Relaxed structures: Hf3Ni2Si3Ge

In Hf3Ni2Si3Ge, every Hf atom was replaced by Ti, Zr or Nb. Each began in the structure of Hf3Ni2Si3Ge, and the atoms and the lattice relaxed within its symmetry.

Hf3Ni2Si3Ge (Cm), relaxed in r2SCAN+rVV10:
{"group": "Cm", "cell": {"a": 9.564, "b": 3.936, "c": 7.616, "beta": 109.52}, "sites": [["Ge", "2a", 0.406, 0.5, 0.5838], ["Hf", "2a", 0.0007, 0, 0.0037], ["Hf", "2a", 0.1322, 0.5, 0.6934], ["Hf", "2a", 0.3699, 0, 0.3064], ["Ni", "2a", 0.1608, 0.5, 0.322], ["Ni", "2a", 0.3302, 0, 0.6743], ["Si", "2a", 0.1002, 0, 0.4151], ["Si", "2a", 0.2205, 0.5, 0.0675], ["Si", "2a", 0.2795, 0, 0.9338]]}

Ti3Ni2Si3Ge (Cm), relaxed in PBEsol:
{"group": "Cm", "cell": {"a": 9.201, "b": 3.892, "c": 7.394, "beta": 112.67}, "sites": [["Ge", "2a", 0.4133, 0.5, 0.5897], ["Ni", "2a", 0.1565, 0.5, 0.3195], ["Ni", "2a", 0.335, 0, 0.6773], ["Si", "2a", 0.0931, 0, 0.4088], ["Si", "2a", 0.218, 0.5, 0.0644], ["Si", "2a", 0.2816, 0, 0.9373], ["Ti", "2a", 0.1379, 0.5, 0.6889], ["Ti", "2a", 0.3647, 0, 0.3108], ["Ti", "2a", 0.4999, 0.5, 0.0034]]}

Ti3Ni2Si3Ge (Cm), relaxed in r2SCAN+rVV10:
{"group": "Cm", "cell": {"a": 9.251, "b": 3.882, "c": 7.393, "beta": 111.93}, "sites": [["Ge", "2a", 0.4135, 0.5, 0.5899], ["Ni", "2a", 0.1597, 0.5, 0.3227], ["Ni", "2a", 0.3309, 0, 0.6733], ["Si", "2a", 0.0928, 0, 0.4088], ["Si", "2a", 0.2184, 0.5, 0.065], ["Si", "2a", 0.2816, 0, 0.9367], ["Ti", "2a", 0.0005, 0, 0.0039], ["Ti", "2a", 0.1363, 0.5, 0.6905], ["Ti", "2a", 0.3663, 0, 0.3092]]}

Ti3Ni2Si3Ge (Cm), relaxed in HSE06:
{"group": "Cm", "cell": {"a": 9.243, "b": 3.88, "c": 7.379, "beta": 111.77}, "sites": [["Ge", "2a", 0.4135, 0.5, 0.5893], ["Ni", "2a", 0.1599, 0.5, 0.3234], ["Ni", "2a", 0.3302, 0, 0.6724], ["Si", "2a", 0.0929, 0, 0.4092], ["Si", "2a", 0.2182, 0.5, 0.0654], ["Si", "2a", 0.2818, 0, 0.9365], ["Ti", "2a", 0.0006, 0, 0.004], ["Ti", "2a", 0.1367, 0.5, 0.6911], ["Ti", "2a", 0.3662, 0, 0.3088]]}

Zr3Ni2Si3Ge (Cm), relaxed in PBEsol:
{"group": "Cm", "cell": {"a": 9.65, "b": 3.943, "c": 7.677, "beta": 109.42}, "sites": [["Ge", "2a", 0.4043, 0.5, 0.5829], ["Ni", "2a", 0.1621, 0.5, 0.323], ["Ni", "2a", 0.3296, 0, 0.674], ["Si", "2a", 0.1018, 0, 0.416], ["Si", "2a", 0.2202, 0.5, 0.0682], ["Si", "2a", 0.2797, 0, 0.9333], ["Zr", "2a", 0.0005, 0, 0.0028], ["Zr", "2a", 0.1309, 0.5, 0.6933], ["Zr", "2a", 0.3709, 0, 0.3067]]}

Zr3Ni2Si3Ge (Cm), relaxed in r2SCAN+rVV10:
{"group": "Cm", "cell": {"a": 9.701, "b": 3.947, "c": 7.693, "beta": 109.04}, "sites": [["Ge", "2a", 0.4044, 0.5, 0.5832], ["Ni", "2a", 0.1632, 0.5, 0.3239], ["Ni", "2a", 0.3277, 0, 0.6725], ["Si", "2a", 0.1018, 0, 0.4159], ["Si", "2a", 0.2204, 0.5, 0.0683], ["Si", "2a", 0.2798, 0, 0.9331], ["Zr", "2a", 0.0008, 0, 0.0031], ["Zr", "2a", 0.1304, 0.5, 0.694], ["Zr", "2a", 0.3714, 0, 0.3061]]}

Zr3Ni2Si3Ge (Cm), relaxed in HSE06:
{"group": "Cm", "cell": {"a": 9.695, "b": 3.949, "c": 7.68, "beta": 108.81}, "sites": [["Ge", "2a", 0.4057, 0.5, 0.5827], ["Ni", "2a", 0.163, 0.5, 0.3257], ["Ni", "2a", 0.3276, 0, 0.6703], ["Si", "2a", 0.1005, 0, 0.4164], ["Si", "2a", 0.2203, 0.5, 0.0692], ["Si", "2a", 0.2802, 0, 0.9323], ["Zr", "2a", 0.0009, 0, 0.0032], ["Zr", "2a", 0.1315, 0.5, 0.6943], ["Zr", "2a", 0.3704, 0, 0.3059]]}

Nb3Ni2Si3Ge (Cm), relaxed in PBEsol:
{"group": "Cm", "cell": {"a": 9.455, "b": 3.84, "c": 7.471, "beta": 111.65}, "sites": [["Ge", "2a", 0.4088, 0.5, 0.5903], ["Nb", "2a", 0.001, 0, 0.0045], ["Nb", "2a", 0.1257, 0.5, 0.6977], ["Nb", "2a", 0.3765, 0, 0.3024], ["Ni", "2a", 0.1674, 0.5, 0.3248], ["Ni", "2a", 0.3242, 0, 0.6708], ["Si", "2a", 0.0954, 0, 0.408], ["Si", "2a", 0.2194, 0.5, 0.0675], ["Si", "2a", 0.2816, 0, 0.9339]]}

Nb3Ni2Si3Ge (Cm), relaxed in r2SCAN+rVV10:
{"group": "Cm", "cell": {"a": 9.509, "b": 3.83, "c": 7.472, "beta": 111.27}, "sites": [["Ge", "2a", 0.4087, 0.5, 0.5904], ["Nb", "2a", 0.0015, 0, 0.0052], ["Nb", "2a", 0.1248, 0.5, 0.6988], ["Nb", "2a", 0.3775, 0, 0.3015], ["Ni", "2a", 0.1695, 0.5, 0.3268], ["Ni", "2a", 0.3214, 0, 0.6679], ["Si", "2a", 0.0951, 0, 0.4081], ["Si", "2a", 0.2199, 0.5, 0.0682], ["Si", "2a", 0.2817, 0, 0.9331]]}

Nb3Ni2Si3Ge (Cm), relaxed in HSE06:
{"group": "Cm", "cell": {"a": 9.549, "b": 3.814, "c": 7.444, "beta": 111.1}, "sites": [["Ge", "2a", 0.4091, 0.5, 0.5914], ["Nb", "2a", 0.0019, 0, 0.0047], ["Nb", "2a", 0.1236, 0.5, 0.6999], ["Nb", "2a", 0.3788, 0, 0.301], ["Ni", "2a", 0.171, 0.5, 0.3292], ["Ni", "2a", 0.3189, 0, 0.6649], ["Si", "2a", 0.0945, 0, 0.4073], ["Si", "2a", 0.2199, 0.5, 0.0697], ["Si", "2a", 0.2823, 0, 0.932]]}

Ti3Ni2Si3Ge (Cm), held on the lattice of Hf3Ni2Si3Ge, relaxed in r2SCAN:
{"group": "Cm", "cell": {"a": 9.594, "b": 3.943, "c": 7.634, "beta": 109.44}, "sites": [["Ge", "2a", 0.4116, 0.5, 0.5877], ["Ni", "2a", 0.1671, 0.5, 0.3299], ["Ni", "2a", 0.3184, 0, 0.661], ["Si", "2a", 0.0932, 0, 0.4098], ["Si", "2a", 0.2193, 0.5, 0.0676], ["Si", "2a", 0.2838, 0, 0.9338], ["Ti", "2a", 0.004, 0, 0.0113], ["Ti", "2a", 0.1316, 0.5, 0.6943], ["Ti", "2a", 0.3711, 0, 0.3046]]}

Ti3Ni2Si3Ge (Cm), held on the lattice of Hf3Ni2Si3Ge, relaxed in PBEsol:
{"group": "Cm", "cell": {"a": 9.537, "b": 3.938, "c": 7.615, "beta": 109.85}, "sites": [["Ge", "2a", 0.4116, 0.5, 0.5874], ["Ni", "2a", 0.165, 0.5, 0.3285], ["Ni", "2a", 0.3225, 0, 0.6643], ["Si", "2a", 0.0937, 0, 0.4102], ["Si", "2a", 0.2188, 0.5, 0.0677], ["Si", "2a", 0.2832, 0, 0.934], ["Ti", "2a", 0.0026, 0, 0.0087], ["Ti", "2a", 0.1323, 0.5, 0.6934], ["Ti", "2a", 0.3702, 0, 0.3058]]}

Ti3Ni2Si3Ge (Cm), held on the lattice of Hf3Ni2Si3Ge, relaxed in r2SCAN+rVV10:
{"group": "Cm", "cell": {"a": 9.564, "b": 3.936, "c": 7.616, "beta": 109.51}, "sites": [["Ge", "2a", 0.4119, 0.5, 0.5882], ["Ni", "2a", 0.167, 0.5, 0.33], ["Ni", "2a", 0.3191, 0, 0.6614], ["Si", "2a", 0.093, 0, 0.4096], ["Si", "2a", 0.2191, 0.5, 0.0676], ["Si", "2a", 0.2837, 0, 0.9339], ["Ti", "2a", 0.0037, 0, 0.0104], ["Ti", "2a", 0.1317, 0.5, 0.694], ["Ti", "2a", 0.3708, 0, 0.3049]]}

Ti3Ni2Si3Ge (Cm), held on the lattice of Hf3Ni2Si3Ge, relaxed in HSE06:
{"group": "Cm", "cell": {"a": 9.607, "b": 3.946, "c": 7.622, "beta": 109.13}, "sites": [["Ge", "2a", 0.412, 0.5, 0.5875], ["Ni", "2a", 0.1682, 0.5, 0.3321], ["Ni", "2a", 0.3168, 0, 0.6585], ["Si", "2a", 0.0926, 0, 0.4095], ["Si", "2a", 0.2188, 0.5, 0.0685], ["Si", "2a", 0.2846, 0, 0.9334], ["Ti", "2a", 0.0043, 0, 0.0113], ["Ti", "2a", 0.132, 0.5, 0.6953], ["Ti", "2a", 0.3707, 0, 0.3039]]}
